Relaxed structures from a DFT study of SiGe (F-43m) with In on 0.926% of the Ge sites (2.2×10²⁰ cm⁻³); ordered alloy, periodic array of neutral dopants, at the undoped r2SCAN lattice

They can include metastable forms, forms that only their symmetry keeps from distorting, and reference structures, such as a clean host or a free molecule. Many lattices were held, and may come from another functional.

A doped cell (107 Ge, 1 In and 108 Si atoms), relaxed in r2SCAN on the undoped crystal's lattice:
216
Lattice="16.6404 0 0 0 16.6404 0 0 0 16.6404" pbc="T T T"
In 0 0 0
Ge 5.547 0 0
Ge 11.094 0 0
Ge 2.797 2.797 0.014
Ge 8.32 2.772 0
Ge 0 5.547 0
Ge 5.562 5.562 0
Ge 11.079 5.562 0
Ge 2.772 8.32 0
Ge 8.32 8.32 0
Ge 13.869 8.32 0
Ge 0 11.094 0
Ge 5.562 11.079 0
Ge 11.079 11.079 0
Ge 13.844 13.844 0.014
Ge 8.32 13.869 0
Si 6.932 1.387 1.387
Si 12.487 1.384 1.384
Si 4.181 4.181 1.384
Si 9.707 4.16 1.387
Si 15.256 4.154 1.384
Si 1.387 6.932 1.387
Si 6.94 6.94 1.388
Si 12.48 6.934 1.387
Si 4.16 9.707 1.387
Si 9.7 9.7 1.388
Si 15.253 9.708 1.387
Si 1.384 12.487 1.384
Si 6.934 12.48 1.387
Si 12.459 12.459 1.384
Si 4.154 15.256 1.384
Si 9.708 15.253 1.387
Si 1.454 1.454 1.454
Si 15.186 15.186 1.454
Ge 2.797 0.014 2.797
Ge 8.32 0 2.772
Ge 0.014 2.797 2.797
Ge 5.547 2.776 2.776
Ge 11.097 2.771 2.771
Ge 2.776 5.547 2.776
Ge 8.32 5.547 2.774
Ge 13.87 5.543 2.771
Ge 0 8.32 2.772
Ge 5.547 8.32 2.774
Ge 11.093 8.32 2.774
Ge 2.771 11.097 2.771
Ge 8.32 11.093 2.774
Ge 13.865 11.094 2.776
Ge 16.626 13.844 2.797
Ge 5.543 13.87 2.771
Ge 11.094 13.865 2.776
Ge 13.844 16.626 2.797
Si 4.181 1.384 4.181
Si 9.707 1.387 4.16
Si 15.256 1.384 4.154
Si 1.384 4.181 4.181
Si 6.935 4.161 4.161
Si 12.482 4.158 4.158
Si 4.161 6.935 4.161
Si 9.708 6.933 4.161
Si 15.253 6.934 4.16
Si 1.387 9.707 4.16
Si 6.933 9.708 4.161
Si 12.479 9.706 4.161
Si 4.158 12.482 4.158
Si 9.706 12.479 4.161
Si 15.257 12.459 4.181
Si 1.384 15.256 4.154
Si 6.934 15.253 4.16
Si 12.459 15.257 4.181
Ge 0 0 5.547
Ge 2.776 2.776 5.547
Ge 8.32 2.774 5.547
Ge 13.87 2.771 5.543
Ge 5.546 5.546 5.546
Ge 11.095 5.545 5.545
Ge 2.774 8.32 5.547
Ge 8.32 8.32 5.548
Ge 13.866 8.32 5.547
Ge 5.545 11.095 5.545
Ge 11.094 11.094 5.546
Ge 2.771 13.87 5.543
Ge 8.32 13.866 5.547
Ge 13.865 13.865 5.547
Ge 5.562 0 5.562
Ge 11.079 0 5.562
Ge 0 5.562 5.562
Ge 0 11.079 5.562
Si 1.387 1.387 6.932
Si 6.94 1.388 6.94
Si 12.48 1.387 6.934
Si 4.161 4.161 6.935
Si 9.708 4.161 6.933
Si 15.253 4.16 6.934
Si 1.388 6.94 6.94
Si 6.933 6.933 6.933
Si 12.479 6.933 6.933
Si 4.161 9.708 6.933
Si 9.707 9.707 6.933
Si 15.252 9.7 6.94
Si 1.387 12.48 6.934
Si 6.933 12.479 6.933
Si 12.479 12.479 6.935
Si 4.16 15.253 6.934
Si 9.7 15.252 6.94
Si 15.253 15.253 6.932
Ge 2.772 0 8.32
Ge 8.32 0 8.32
Ge 13.869 0 8.32
Ge 0 2.772 8.32
Ge 5.547 2.774 8.32
Ge 11.093 2.774 8.32
Ge 2.774 5.547 8.32
Ge 8.32 5.548 8.32
Ge 13.866 5.547 8.32
Ge 0 8.32 8.32
Ge 5.548 8.32 8.32
Ge 11.092 8.32 8.32
Ge 2.774 11.093 8.32
Ge 8.32 11.092 8.32
Ge 13.866 11.093 8.32
Ge 0 13.869 8.32
Ge 5.547 13.866 8.32
Ge 11.093 13.866 8.32
Si 4.16 1.387 9.707
Si 9.7 1.388 9.7
Si 15.253 1.387 9.708
Si 1.387 4.16 9.707
Si 6.933 4.161 9.708
Si 12.479 4.161 9.706
Si 4.161 6.933 9.708
Si 9.707 6.933 9.707
Si 15.252 6.94 9.7
Si 1.388 9.7 9.7
Si 6.933 9.707 9.707
Si 12.479 9.708 9.708
Si 4.161 12.479 9.706
Si 9.708 12.479 9.708
Si 15.253 12.48 9.707
Si 1.387 15.253 9.708
Si 6.94 15.252 9.7
Si 12.48 15.253 9.707
Ge 0 0 11.094
Ge 5.562 0 11.079
Ge 11.079 0 11.079
Ge 2.771 2.771 11.097
Ge 8.32 2.774 11.093
Ge 13.865 2.776 11.094
Ge 5.545 5.545 11.095
Ge 11.094 5.546 11.094
Ge 0 5.562 11.079
Ge 2.774 8.32 11.093
Ge 8.32 8.32 11.092
Ge 13.866 8.32 11.093
Ge 0 11.079 11.079
Ge 5.546 11.094 11.094
Ge 11.095 11.095 11.095
Ge 2.776 13.865 11.094
Ge 8.32 13.866 11.093
Ge 13.87 13.87 11.097
Si 1.384 1.384 12.487
Si 6.934 1.387 12.48
Si 12.459 1.384 12.459
Si 4.158 4.158 12.482
Si 9.706 4.161 12.479
Si 15.257 4.181 12.459
Si 1.387 6.934 12.48
Si 6.933 6.933 12.479
Si 12.479 6.935 12.479
Si 4.161 9.706 12.479
Si 9.708 9.708 12.479
Si 15.253 9.707 12.48
Si 1.384 12.459 12.459
Si 6.935 12.479 12.479
Si 12.482 12.482 12.482
Si 4.181 15.257 12.459
Si 9.707 15.253 12.48
Si 15.256 15.256 12.487
Ge 13.844 0.014 13.844
Ge 16.626 2.797 13.844
Ge 0.014 13.844 13.844
Ge 2.797 16.626 13.844
Ge 8.32 0 13.869
Ge 5.543 2.771 13.87
Ge 11.094 2.776 13.865
Ge 2.771 5.543 13.87
Ge 8.32 5.547 13.866
Ge 13.865 5.547 13.865
Ge 0 8.32 13.869
Ge 5.547 8.32 13.866
Ge 11.093 8.32 13.866
Ge 2.776 11.094 13.865
Ge 8.32 11.093 13.866
Ge 13.87 11.097 13.87
Ge 5.547 13.865 13.865
Ge 11.097 13.87 13.87
Si 15.186 1.454 15.186
Si 1.454 15.186 15.186
Si 4.154 1.384 15.256
Si 9.708 1.387 15.253
Si 1.384 4.154 15.256
Si 6.934 4.16 15.253
Si 12.459 4.181 15.257
Si 4.16 6.934 15.253
Si 9.7 6.94 15.252
Si 15.253 6.932 15.253
Si 1.387 9.708 15.253
Si 6.94 9.7 15.252
Si 12.48 9.707 15.253
Si 4.181 12.459 15.257
Si 9.707 12.48 15.253
Si 15.256 12.487 15.256
Si 6.932 15.253 15.253
Si 12.487 15.256 15.256
Ge 13.844 2.797 16.626
Ge 2.797 13.844 16.626
